Crystal record: Sr4ZnCuO6 (C2/m)

This crystal was derived from Ba2CuO3 (Immm) by replacing 50% of the Cu by Co in an ordered pattern, then replacing Co by Zn, then replacing Ba by Sr.

How was it computed?
Structure relaxed by r2SCAN in our DFT code. Also run on that structure: the hybrid HSE06 (VASP). Relaxed separately: PBEsol (our DFT code).

Computing times, on virtual CPUs of a shared AMD EPYC server
Method | k-points | One run
r2SCAN (our DFT code) | 6×5×6 | 3.3 min on 1 CPU
PBEsol (our DFT code) | 6×5×6 | 1.7 min on 1 CPU
r2SCAN (our DFT code, second run) | 6×5×6 | 88 s on 1 CPU
TASK (GPAW) | 6×5×6 | not given
HSE06 (VASP) | 3×3×3 | not given
PBEsol+DMFT (w2dynamics) | 6×8×8 | not given
One run is the wall time to compute the 12-atom cell from scratch, at fixed geometry with those k-points, plus any analysis of its bands, orbitals and charges, which differs between methods. DMFT's k-points and times are for primitive cells, which can have fewer atoms, and one run covers its bands and all the iterations of its loop.

Bulk Sr4ZnCuO6 was computed with parallel spins. At its relaxed geometry under PBEsol, the lower of two antiparallel starts ends within 15 meV per magnetic atom, so the true order is left open.

Where are the atoms?
The crystal is monoclinic (C2/m). Its primitive cell in POSCAR format:
Sr4ZnCuO6
1.0
3.4872 3.9589 0
3.4869 -3.9585 0
-1.7436 -1.9795 -6.3907
O Zn Cu Sr
6 1 1 4
Direct
0.2564 0.7446 0
0.7436 0.2554 0
0.3436 0.5 0.6872
0.8449 0 0.6898
0.1551 0 0.3102
0.6564 0.5 0.3128
0 0 0
0.5 0.5 0
0.1485 0.5 0.2971
0.6482 0 0.2965
0.3518 0 0.7035
0.8515 0.5 0.7029

What does the calculation predict?
Band gap (eV): r2SCAN gives 1.12, HSE06 gives 2.51, PBEsol gives 0.43
Formation energy (eV/atom): r2SCAN gives −2.381, PBEsol gives −2.217
Spin moment per atom (μB): r2SCAN gives 0.08, HSE06 gives 0.08, PBEsol gives 0.08
Volume per atom (Å³): r2SCAN gives 14.70, PBEsol gives 14.43

In r2SCAN the valence edge is mainly O p and Cu d; the conduction edge is mainly Cu d and O p. LMBJ in the program VASP has no result, as it failed a test of convergence. The hybrid DD-RSH-CAM in our DFT code has no result, as it needs a permittivity, and no sound one was reached. Dynamical mean-field theory (PBEsol+DMFT in w2dynamics; U = 9.4 eV and J = 0.98 eV on Cu d; a static U of 8 eV on O p) describes the paramagnet at 600 K. Such results depend on U and J, and a gap is typically 0.6 eV off. The paramagnet is an insulator, whose states are 30% Cu d just below the gap and 53% just above. It has a gap of about 2.2 eV and unscreened d moments of up to 0.8 μB.

What is known of its stability?
At 0 K, r2SCAN finds no imaginary vibration at the zone centre.